WSb2S (C2/m)

The starting structure is a calculated one from the Alexandria database (agm002183424).

Our DFT code relaxed the cell in r2SCAN, with our DFT code's soft PAW datasets, plane waves to 500 eV, Gaussian smearing of 0.1 eV. A copy was also relaxed with PBEsol (our DFT code) and the machine-learned potential MACE-MPA-0.

Computing times, on virtual CPUs of a shared AMD EPYC server
Method | k-points | One run
r2SCAN (our DFT code) | 12×6×12 | 1.7 min on 2 CPUs
r2SCAN (VASP) | 12×6×12 | not given
PBEsol (our DFT code) | 12×6×12 | 2.4 min on 1 CPU
r2SCAN+SOC (our DFT code) | 12×6×12 | 3 min on 8 CPUs
HSE06 (our DFT code) | 11×6×11 | 1.8 min on 16 CPUs
MACE-MPA-0 | n/a | under 1 s on 1 CPU
One run is the wall time to compute the 8-atom cell from scratch, at fixed geometry with those k-points, plus any analysis of its bands, orbitals and charges, which differs between methods.

The formation energy's elemental references include the S8 molecule. The density of states is a broadened average over interpolated bands, and can be 20% or more from the value at the Fermi level itself.

The crystal is monoclinic (C2/m). Its primitive cell in JSON:
{"lattice_angstrom": [[0.0, 3.2208, 0.0], [-0.4864, 0.0, 6.53], [9.2524, -1.6104, -0.014]], "species": ["S", "S", "Sb", "Sb", "Sb", "Sb", "W", "W"], "fractional": [[0.3439, 0.5881, 0.6879], [0.6561, 0.4119, 0.3121], [0.0226, 0.7952, 0.0452], [0.9774, 0.2048, 0.9548], [0.1733, 0.9243, 0.3466], [0.8267, 0.0757, 0.6534], [0.2441, 0.3315, 0.4881], [0.7559, 0.6685, 0.5119]]}

At 0 K, PBEsol finds no imaginary vibration at the zone centre, though MACE-MPA-0 finds it unstable, with imaginary vibration in a supercell of 64 atoms (down to 107i cm⁻¹).

Property | r2SCAN | PBEsol | MACE-MPA-0
Formation energy (eV/atom) | −0.293 | −0.288 | −0.180
Volume per atom (Å³) | 24.32 | 23.29 | 25.25
Bulk modulus (GPa) | n/a | 57 | 35
Density of states at E_F (states/eV per atom) | 0.15 | 0.16 | n/a
Shear modulus (GPa) | n/a | 31 | 26
Debye temperature from elasticity (K) | n/a | 226 | 207

It has no band gap in r2SCAN, and the states at the Fermi level are mainly Sb p and W d. It has none in HSE06 either.